Relaxed structures: ScAlO3

Biaxial strain was applied to ScAlO3 in the (0001) plane. Positive strain is tensile. The atoms and the rest of the lattice relaxed, so that the only stress is the imposed one.

ScAlO3 (R32), -2% biaxial strain in the (0001) plane, relaxed in PBE (VASP):
{"group": "R32", "cell": {"a": 5.009, "c": 13.922}, "sites": [["Al", "6c", 0, 0, 0.1024], ["O", "9d", 0, 0.7177, 0], ["O", "9e", 0, 0.3303, 0.5], ["Sc", "6c", 0, 0, 0.3957]]}

ScAlO3 (R32), -1% biaxial strain in the (0001) plane, relaxed in PBE (VASP):
{"group": "R32", "cell": {"a": 5.06, "c": 13.815}, "sites": [["Al", "6c", 0, 0, 0.1027], ["O", "9d", 0, 0.7185, 0], ["O", "9e", 0, 0.3295, 0.5], ["Sc", "6c", 0, 0, 0.3947]]}

ScAlO3 (R32), +1% biaxial strain in the (0001) plane, relaxed in PBE (VASP):
{"group": "R32", "cell": {"a": 5.162, "c": 13.607}, "sites": [["Al", "6c", 0, 0, 0.1031], ["O", "9d", 0, 0.7198, 0], ["O", "9e", 0, 0.328, 0.5], ["Sc", "6c", 0, 0, 0.3928]]}

ScAlO3 (R32), +2% biaxial strain in the (0001) plane, relaxed in PBE (VASP):
{"group": "R32", "cell": {"a": 5.213, "c": 13.507}, "sites": [["Al", "6c", 0, 0, 0.1033], ["O", "9d", 0, 0.7204, 0], ["O", "9e", 0, 0.3272, 0.5], ["Sc", "6c", 0, 0, 0.3918]]}

ScAlO3 (R32), +2% biaxial strain in the (0001) plane, other dimensions held, relaxed in PBE (VASP):
{"group": "R32", "cell": {"a": 5.213, "c": 13.71}, "sites": [["Al", "6c", 0, 0, 0.1029], ["O", "9d", 0, 0.7198, 0], ["O", "9e", 0, 0.3273, 0.5], ["Sc", "6c", 0, 0, 0.3927]]}
